Monoclinic Fe2PtPd4Ni5 from first principles

The starting structure is that of Ni3Fe (Pm-3m), with 4/9 of the Ni replaced by Pd and 1/3 of the Fe replaced by Pt in one ordered arrangement.

VASP relaxed the cell in PBEsol, with PBE PAW potentials (Fe, Ni, Pd, Pt), a 450 eV cutoff, Gaussian smearing of 0.1 eV. That geometry also served for SCAN (VASP). A copy was also relaxed with the machine-learned potential MACE-MPA-0.

Computing times, on virtual CPUs of a shared Intel Xeon server
Method | k-points | One run
PBEsol (VASP) | 7×9×4 | 2.6 min on 12 CPUs
SCAN (VASP) | 7×9×4 | 14 min on 12 CPUs
MACE-MPA-0 | n/a | under 1 s on 1 CPU
One run is the wall time to compute the 12-atom cell from scratch, at fixed geometry with those k-points, plus any analysis of its bands, orbitals and charges, which differs between methods.

The spins were started parallel, and another order may lie lower. The k-mesh alone can make changes of about 3% in the density of states, so its trend here is hardly resolved.

data_Fe2PtPd4Ni5
_symmetry_space_group_name_H-M 'Pm'
_symmetry_Int_Tables_number 6
_cell_length_a 5.264
_cell_length_b 3.612
_cell_length_c 8.292
_cell_angle_alpha 90
_cell_angle_beta 108.02
_cell_angle_gamma 90
loop_
_atom_site_label
_atom_site_fract_x
_atom_site_fract_y
_atom_site_fract_z
Fe1 0.0206 0 0
Fe2 0.6596 0 0.3324
Ni1 0.3319 0.5 0.1612
Ni2 0.9942 0.5 0.4957
Ni3 0.5036 0.5 0.4892
Ni4 0.4848 0 0.0056
Ni5 0.1751 0.5 0.846
Pd1 0.176 0 0.3307
Pd2 0.8227 0.5 0.1694
Pd3 0.8309 0 0.6593
Pd4 0.6738 0.5 0.8426
Pt1 0.3267 0 0.6677

At 0 K, MACE-MPA-0 finds no imaginary vibration in a supercell of 48 atoms.

Method | Formation energy (eV/atom) | Spin moment per atom (μB) | Volume per atom (Å³) | Bulk modulus (GPa)
PBEsol | −0.032 | 0.90 | 12.50 | n/a
MACE-MPA-0 | −0.039 | n/a | 13.19 | 187
SCAN | n/a | 0.99 | n/a | n/a

It has no band gap in PBEsol, and the states at the Fermi level are mainly Ni d and Pd d.